TiRu2Ni3Al4 (P4mm)

The starting structure is that of NiAl (Pm-3m), with 2/5 of the Ni replaced by Ru and 1/5 of the Al replaced by Ti in one ordered arrangement.

How was it computed?
Our DFT code relaxed the cell in r2SCAN, with our DFT code's soft PAW datasets, plane waves to 500 eV, Gaussian smearing of 0.1 eV. That geometry also served for the hybrid HSE06 (our DFT code). A copy was also relaxed with PBEsol (our DFT code) and the machine-learned potential SevenNet-l3i5.

Computing times, on virtual CPUs of a shared AMD EPYC server
Method | k-points | One run
r2SCAN (our DFT code) | 10×10×2 | 67 s on 1 CPU
r2SCAN (VASP) | 10×10×2 | not given
PBEsol (our DFT code) | 10×10×2 | 34 s on 1 CPU
MS-B86bl (VASP) | 10×10×2 | not given
r2SCAN (our DFT code, second run) | 10×10×2 | 45 s on 1 CPU
HSE06 (our DFT code) | 10×10×2 | 88 s on 4 CPUs
HSE12s (our DFT code) | 10×10×2 | 89 s on 4 CPUs
SevenNet-l3i5 | n/a | under 1 s on 1 CPU
One run is the wall time to compute the 10-atom cell from scratch, at fixed geometry with those k-points, plus any analysis of its bands, orbitals and charges, which differs between methods.

The properties listed below are for a state with no moment on Ni. HSE06 tends to make a metal's bands too wide and its moments too large, so a GGA is often nearer to measurement. The density of states is a broadened average over interpolated bands, and can be 20% or more from the value at the Fermi level itself.

Where are the atoms?
Tetragonal, P4mm (No. 99), with a = 2.993 Å, c = 14.210 Å
Al 1b (1/2, 1/2, 0.0984), 1b (1/2, 1/2, 0.2939), 1b (1/2, 1/2, 0.4938), 1b (1/2, 1/2, 0.9060)
Ti 1b (1/2, 1/2, 0.7042)
Ni 1a (0, 0, 0.0028), 1a (0, 0, 0.1916), 1a (0, 0, 0.8114)
Ru 1a (0, 0, 0.3922), 1a (0, 0, 0.6056)

What is known of its stability?
At 0 K, PBEsol finds no imaginary vibration at the zone centre.

What does the calculation predict?
Property | r2SCAN | HSE06 | PBEsol | SevenNet-l3i5
Formation energy (eV/atom) | −0.700 | n/a | −0.662 | −0.702
Volume per atom (Å³) | 12.73 | n/a | 12.65 | 13.01
Bulk modulus (GPa) | n/a | n/a | 189 | 198
Density of states at E_F (states/eV per atom) | 0.51 | 0.30 | 0.56 | n/a
Shear modulus (GPa) | n/a | n/a | 95 | 61
Debye temperature from elasticity (K) | n/a | n/a | 524 | 428
Highest phonon at Γ (cm⁻¹) | n/a | n/a | 384 | 440

It has no band gap in r2SCAN. It has none in HSE06 or HSE12s either.